Crystal record: Cu3Co2Pt5 (P2/m)

This crystal was built from Fe3Co2Pt5 (P2/m; itself made from FePt by substitution) by replacing Fe by Cu.

r2SCAN: meta-GGA DFT (VASP), gave the structure
PBEsol: plane-wave DFT (Quantum ESPRESSO), relaxed for itself
SevenNet-0: machine-learned potential, relaxed for itself
optB86b-vdW: plane-wave DFT (VASP), at the r2SCAN geometry

Computing times, on virtual CPUs of a shared Intel Xeon server
Method | k-points | One run
r2SCAN (VASP) | 5×13×5 | not given
PBEsol (Quantum ESPRESSO) | 5×13×5 | 5.6 min on 16 CPUs
optB86b-vdW (VASP) | 5×13×5 | not given
SevenNet-0 | n/a | under 1 s on 1 CPU
One run is the wall time to compute the 10-atom cell from scratch, at fixed geometry with those k-points, plus any analysis of its bands, orbitals and charges, which differs between methods.

The density of states is a broadened average over interpolated bands, and can be 20% or more from the value at the Fermi level itself. The spins were started parallel, and another order may lie lower.

Monoclinic, P2/m (No. 10), with a = 6.552 Å, b = 2.734 Å, c = 7.708 Å, β = 102.7°
Cu 1a (0, 0, 0), 2m (0.402, 0, 0.199)
Co 2m (0.189, 0, 0.598)
Pt 2n (0.102, 1/2, 0.301), 1h (1/2, 1/2, 1/2), 2n (0.701, 1/2, 0.103)

At 0 K, SevenNet-0 finds no imaginary vibration in a supercell of 80 atoms.

Property | r2SCAN | PBEsol | SevenNet-0 | optB86b-vdW
Formation energy (eV/atom) | −0.165 | −0.109 | −0.139 | n/a
Spin moment per atom (μB) | 0.55 | 0.54 | n/a | 0.52
Volume per atom (Å³) | 13.47 | 13.12 | 13.80 | n/a
Bulk modulus (GPa) | n/a | n/a | 193 | n/a
Density of states at E_F (states/eV per atom) | 0.62 | 0.78 | n/a | 0.83

It has no band gap in r2SCAN, and the states at the Fermi level are mainly Pt d and Co d.